Relaxed structures: La4InGa2

Films of La4InGa2 with (10-11) faces were cut to different thicknesses. Each has the bulk's composition, and bare surfaces. Indices refer to the conventional cell of the ordered crystal (R-3m). The in-plane lattice was held at the bulk's, and all atoms relaxed.

The (10-11) surface of La4InGa2 (R-3m), 4.5 Å film, relaxed in r2SCAN:
7
Lattice="9.1997 0.0191 0 -1.5561 5.1006 0 0 0 16.4394" pbc="T T F"
La 6.801 4.862 6.371
La 4.529 1.382 7.328
Ga 1.526 0.466 8.039
In 7.638 2.33 8.22
Ga 4.55 4.176 8.401
La 1.547 3.26 9.112
La 6.919 4.899 10.068

The (10-11) surface of La4InGa2 (R-3m), 4.5 Å film, relaxed in PBEsol:
7
Lattice="8.9787 0.0003 0 -1.529 5.0116 0 0 0 16.4394" pbc="T T F"
La 6.604 4.754 6.385
La 4.425 1.35 7.235
Ga 1.52 0.464 7.99
In 7.45 2.273 8.22
Ga 4.401 4.082 8.45
La 1.496 3.195 9.205
La 6.766 4.803 10.054

The (10-11) surface of La4InGa2 (R-3m), 4.5 Å film, relaxed in r2SCAN+SOC:
7
Lattice="9.1902 0.0147 0 -1.557 5.1033 0 0 0 16.4394" pbc="T T F"
La 6.796 4.863 6.374
La 4.524 1.38 7.32
Ga 1.529 0.467 8.045
In 7.629 2.327 8.22
Ga 4.538 4.174 8.394
La 1.543 3.26 9.12
La 6.904 4.896 10.066

The (10-11) surface of La4InGa2 (R-3m), 8.9 Å film, relaxed in r2SCAN:
14
Lattice="9.1997 0.0191 0 -1.5561 5.1006 0 0 0 20.9061" pbc="T T F"
La 5.691 4.524 6.732
Ga 1.042 0.318 7.364
In 7.722 2.356 7.624
La 3.902 1.191 8.532
La 1.402 3.215 8.662
Ga 4.404 4.131 9.371
La 7.448 5.06 10.282
La 6.265 1.911 10.624
Ga 0.11 2.821 11.536
La 3.112 3.737 12.244
La 2.168 0.661 12.374
In 5.992 4.616 13.282
Ga 5.028 1.534 13.542
La 8.023 2.448 14.174

The (10-11) surface of La4InGa2 (R-3m), 8.9 Å film, relaxed in PBEsol:
14
Lattice="8.9787 0.0003 0 -1.529 5.0116 0 0 0 20.9061" pbc="T T F"
La 5.394 4.385 6.768
Ga 0.961 0.293 7.364
In 7.469 2.279 7.653
La 3.81 1.163 8.559
La 1.356 3.153 8.639
Ga 4.278 4.044 9.446
La 7.241 4.948 10.249
La 6.129 1.87 10.657
Ga 0.114 2.774 11.46
La 2.11 0.644 12.347
La 3.035 3.665 12.267
In 5.901 4.539 13.253
Ga 4.96 1.513 13.542
La 7.976 2.433 14.138

The (10-11) surface of La4InGa2 (R-3m), 8.9 Å film, relaxed in r2SCAN+SOC:
14
Lattice="9.1902 0.0147 0 -1.557 5.1033 0 0 0 20.9061" pbc="T T F"
La 5.687 4.524 6.726
Ga 1.044 0.319 7.359
In 7.699 2.349 7.641
La 3.905 1.192 8.514
La 1.397 3.215 8.66
Ga 4.398 4.131 9.366
La 7.447 5.061 10.269
La 6.249 1.907 10.637
Ga 0.108 2.822 11.54
La 3.109 3.738 12.246
La 2.157 0.658 12.392
In 5.997 4.619 13.266
Ga 5.018 1.531 13.547
La 8.009 2.443 14.18

The (10-11) surface of La4InGa2 (R-3m), 13.4 Å film, relaxed in r2SCAN:
21
Lattice="9.1997 0.0191 0 -1.5561 5.1006 0 0 0 25.3728" pbc="T T F"
La 6.049 4.633 6.418
Ga 1.223 0.373 7.134
La 4.252 1.297 7.764
In 7.566 2.308 7.9
La 1.451 3.23 8.483
Ga 4.481 4.155 9.069
La 0.109 0.033 9.987
La 5.953 1.816 10.909
Ga -0.036 2.777 11.619
La 2.889 3.669 11.916
In 6.076 4.641 12.686
La 1.619 0.494 13.457
Ga 4.544 1.386 13.753
La 7.755 2.366 14.464
La 4.399 4.13 15.386
Ga 0.027 0.008 16.304
La 3.057 0.933 16.89
In 6.142 1.874 17.473
La 0.256 2.866 17.609
Ga 3.285 3.79 18.239
La 6.102 4.649 18.955

The (10-11) surface of La4InGa2 (R-3m), 13.4 Å film, relaxed in PBEsol:
21
Lattice="8.9787 0.0003 0 -1.529 5.0116 0 0 0 25.3728" pbc="T T F"
La 5.777 4.502 6.548
Ga 1.168 0.356 7.174
La 4.13 1.26 7.897
In 7.423 2.265 7.978
La 1.477 3.19 8.606
Ga 4.422 4.088 9.233
La 0.146 0.045 10.011
La 5.79 1.767 10.93
Ga -0.111 2.705 11.607
La 2.784 3.589 12.005
In 5.921 4.545 12.686
La 1.607 0.49 13.368
Ga 4.502 1.374 13.765
La 7.58 2.312 14.443
La 4.245 4.034 15.361
Ga 7.419 5.002 16.14
La 2.914 0.889 16.767
In 5.947 1.814 17.394
La 0.261 2.819 17.476
Ga 3.223 3.722 18.198
La 6.064 4.589 18.824

The (10-11) surface of La4InGa2 (R-3m), 13.4 Å film, relaxed in r2SCAN+SOC:
21
Lattice="9.1902 0.0147 0 -1.557 5.1033 0 0 0 25.3728" pbc="T T F"
La 6.043 4.633 6.42
Ga 1.225 0.374 7.134
La 4.25 1.297 7.765
In 7.556 2.305 7.902
La 1.449 3.231 8.476
Ga 4.475 4.154 9.072
La 0.111 0.034 9.987
La 5.947 1.814 10.91
Ga -0.037 2.778 11.618
La 2.885 3.669 11.914
In 6.067 4.64 12.686
La 1.616 0.493 13.459
Ga 4.538 1.385 13.755
La 7.745 2.363 14.463
La 4.39 4.129 15.386
Ga 0.027 0.008 16.301
La 3.052 0.931 16.897
In 6.135 1.872 17.471
La 0.252 2.866 17.608
Ga 3.276 3.789 18.239
La 6.092 4.648 18.953
